Relaxed structures: Ba2ZrRuO6

In Ba2ZrRuO6, one O atom in 18 was replaced by H, N or F. All runs used one cell of 30 atoms, in which the atoms and the lattice relaxed.

Ba2ZrRuO6 (I4/mmm), spin-polarized, relaxed in r2SCAN:
{"group": "I4/mmm", "cell": {"a": 5.795, "c": 8.194}, "sites": [["Ba", "4d", 0, 0.5, 0.25], ["O", "4e", 0, 0, 0.2555], ["O", "8h", 0.2446, 0.2446, 0.5], ["Ru", "2b", 0, 0, 0.5], ["Zr", "2a", 0, 0, 0]]}

Ba2ZrRuO6 (I4/mmm), spin-polarized, relaxed in PBEsol:
{"group": "I4/mmm", "cell": {"a": 5.754, "c": 8.136}, "sites": [["Ba", "4d", 0, 0.5, 0.25], ["O", "4e", 0, 0, 0.2558], ["O", "8h", 0.2443, 0.2443, 0.5], ["Ru", "2b", 0, 0, 0.5], ["Zr", "2a", 0, 0, 0]]}

H substituting for O in Ba2ZrRuO6 (I4/mmm), 1 in 18, spin-polarized, relaxed in r2SCAN:
{"group": "Fmm2", "cell": {"a": 8.228, "b": 24.603, "c": 8.184}, "sites": [["Ba", "8b", 0.25, 0.25, 0.4161], ["Ba", "16e", 0.2477, 0.0844, 0.4145], ["H", "4a", 0, 0, 0.9477], ["O", "4a", 0, 0, 0.4125], ["O", "8c", 0, 0.0823, 0.1606], ["O", "8c", 0, 0.0841, 0.6767], ["O", "8c", 0, 0.1656, 0.4229], ["O", "8c", 0, 0.1678, 0.9101], ["O", "8c", 0, 0.2481, 0.665], ["O", "8d", 0.2497, 0, 0.1697], ["O", "16e", 0.2454, 0.1667, 0.6669], ["Ru", "4a", 0, 0, 0.1565], ["Ru", "8c", 0, 0.1671, 0.6676], ["Zr", "4a", 0, 0, 0.6498], ["Zr", "8c", 0, 0.1665, 0.1653]]}

H substituting for O in Ba2ZrRuO6 (I4/mmm), 1 in 18, spin-polarized, relaxed in PBEsol:
{"group": "Fmm2", "cell": {"a": 8.162, "b": 24.4, "c": 8.128}, "sites": [["Ba", "8b", 0.25, 0.25, 0.4165], ["Ba", "16e", 0.2478, 0.0846, 0.4147], ["H", "4a", 0, 0, 0.9464], ["O", "4a", 0, 0, 0.4104], ["O", "8c", 0, 0.0815, 0.1596], ["O", "8c", 0, 0.0841, 0.6762], ["O", "8c", 0, 0.1652, 0.4224], ["O", "8c", 0, 0.1677, 0.9109], ["O", "8c", 0, 0.248, 0.6655], ["O", "8d", 0.2491, 0, 0.1698], ["O", "16e", 0.2446, 0.1665, 0.667], ["Ru", "4a", 0, 0, 0.1579], ["Ru", "8c", 0, 0.1667, 0.6677], ["Zr", "4a", 0, 0, 0.6506], ["Zr", "8c", 0, 0.1668, 0.1655]]}

H substituting for O in Ba2ZrRuO6 (I4/mmm), 1 in 18, spin-polarized, relaxed in HSE06 (doubtful: the cells may differ in a second way, such as a distortion that only some of them made, so their differences needn't come from the stated change):
{"group": "Fmm2", "cell": {"a": 8.223, "b": 24.636, "c": 8.107}, "sites": [["Ba", "8b", 0.25, 0.25, 0.4171], ["Ba", "16e", 0.248, 0.0835, 0.4138], ["H", "4a", 0, 0, 0.9441], ["O", "4a", 0, 0, 0.4123], ["O", "8c", 0, 0.0829, 0.16], ["O", "8c", 0, 0.0835, 0.6778], ["O", "8c", 0, 0.1652, 0.4281], ["O", "8c", 0, 0.1681, 0.9062], ["O", "8c", 0, 0.249, 0.6662], ["O", "8d", 0.2493, 0, 0.168], ["O", "16e", 0.2476, 0.1664, 0.6673], ["Ru", "4a", 0, 0, 0.1545], ["Ru", "8c", 0, 0.1666, 0.6682], ["Zr", "4a", 0, 0, 0.6495], ["Zr", "8c", 0, 0.1663, 0.1658]]}

N substituting for O in Ba2ZrRuO6 (I4/mmm), 1 in 18, spin-polarized, relaxed in r2SCAN:
{"group": "Fmm2", "cell": {"a": 8.197, "b": 24.589, "c": 8.228}, "sites": [["Ba", "8b", 0.25, 0.25, 0.0839], ["Ba", "16e", 0.2475, 0.0829, 0.5842], ["N", "4a", 0, 0, 0.0681], ["O", "4a", 0, 0, 0.5832], ["O", "8c", 0, 0.0821, 0.8326], ["O", "8c", 0, 0.0859, 0.3328], ["O", "8c", 0, 0.1672, 0.5781], ["O", "8c", 0, 0.1672, 0.0893], ["O", "8c", 0, 0.2481, 0.334], ["O", "8d", 0.2449, 0, 0.8308], ["O", "16e", 0.2442, 0.1671, 0.3336], ["Ru", "4a", 0, 0, 0.8442], ["Ru", "8c", 0, 0.167, 0.3335], ["Zr", "4a", 0, 0, 0.3353], ["Zr", "8c", 0, 0.1665, 0.8342]]}

N substituting for O in Ba2ZrRuO6 (I4/mmm), 1 in 18, spin-polarized, relaxed in PBEsol (doubtful):
{"group": "Fmm2", "cell": {"a": 8.153, "b": 24.428, "c": 8.132}, "sites": [["Ba", "8b", 0.25, 0.25, 0.4172], ["Ba", "16e", 0.2463, 0.0839, 0.4155], ["N", "4a", 0, 0, 0.9331], ["O", "4a", 0, 0, 0.4088], ["O", "8c", 0, 0.0822, 0.1675], ["O", "8c", 0, 0.0856, 0.6686], ["O", "8c", 0, 0.1669, 0.4227], ["O", "8c", 0, 0.1669, 0.9117], ["O", "8c", 0, 0.2479, 0.6665], ["O", "8d", 0.2463, 0, 0.1666], ["O", "16e", 0.2438, 0.167, 0.6676], ["Ru", "4a", 0, 0, 0.152], ["Ru", "8c", 0, 0.1666, 0.6681], ["Zr", "4a", 0, 0, 0.6626], ["Zr", "8c", 0, 0.1666, 0.1667]]}

F substituting for O in Ba2ZrRuO6 (I4/mmm), 1 in 18, spin-polarized, relaxed in r2SCAN:
{"group": "Fmm2", "cell": {"a": 8.21, "b": 24.558, "c": 8.26}, "sites": [["Ba", "8b", 0.25, 0.25, 0.0834], ["Ba", "16e", 0.2493, 0.0851, 0.5856], ["F", "4a", 0, 0, 0.0814], ["O", "4a", 0, 0, 0.5868], ["O", "8c", 0, 0.0815, 0.8332], ["O", "8c", 0, 0.0845, 0.3303], ["O", "8c", 0, 0.1661, 0.5779], ["O", "8c", 0, 0.1668, 0.0886], ["O", "8c", 0, 0.2482, 0.3334], ["O", "8d", 0.2484, 0, 0.8276], ["O", "16e", 0.2454, 0.1665, 0.3333], ["Ru", "4a", 0, 0, 0.8246], ["Ru", "8c", 0, 0.1668, 0.3332], ["Zr", "4a", 0, 0, 0.3485], ["Zr", "8c", 0, 0.167, 0.8339]]}

F substituting for O in Ba2ZrRuO6 (I4/mmm), 1 in 18, spin-polarized, relaxed in PBEsol:
{"group": "Fmm2", "cell": {"a": 8.143, "b": 24.416, "c": 8.191}, "sites": [["Ba", "8b", 0.25, 0.25, 0.0835], ["Ba", "16e", 0.2489, 0.0859, 0.5856], ["F", "4a", 0, 0, 0.0796], ["O", "4a", 0, 0, 0.5884], ["O", "8c", 0, 0.0815, 0.8327], ["O", "8c", 0, 0.0844, 0.3303], ["O", "8c", 0, 0.166, 0.578], ["O", "8c", 0, 0.1666, 0.0887], ["O", "8c", 0, 0.2481, 0.3336], ["O", "8d", 0.2468, 0, 0.8285], ["O", "16e", 0.2449, 0.1666, 0.3333], ["Ru", "4a", 0, 0, 0.8236], ["Ru", "8c", 0, 0.1666, 0.3332], ["Zr", "4a", 0, 0, 0.3477], ["Zr", "8c", 0, 0.1671, 0.834]]}

F substituting for O in Ba2ZrRuO6 (I4/mmm), 1 in 18, spin-polarized, relaxed in HSE06:
{"group": "Fmm2", "cell": {"a": 8.206, "b": 24.351, "c": 8.288}, "sites": [["Ba", "8b", 0.25, 0.25, 0.0833], ["Ba", "16e", 0.2488, 0.0858, 0.5862], ["F", "4a", 0, 0, 0.0833], ["O", "4a", 0, 0, 0.5841], ["O", "8c", 0, 0.0827, 0.8321], ["O", "8c", 0, 0.0862, 0.3301], ["O", "8c", 0, 0.1666, 0.5794], ["O", "8c", 0, 0.1673, 0.0866], ["O", "8c", 0, 0.2462, 0.3332], ["O", "8d", 0.2497, 0, 0.8281], ["O", "16e", 0.2471, 0.167, 0.3332], ["Ru", "4a", 0, 0, 0.8255], ["Ru", "8c", 0, 0.1672, 0.333], ["Zr", "4a", 0, 0, 0.3499], ["Zr", "8c", 0, 0.1661, 0.8341]]}
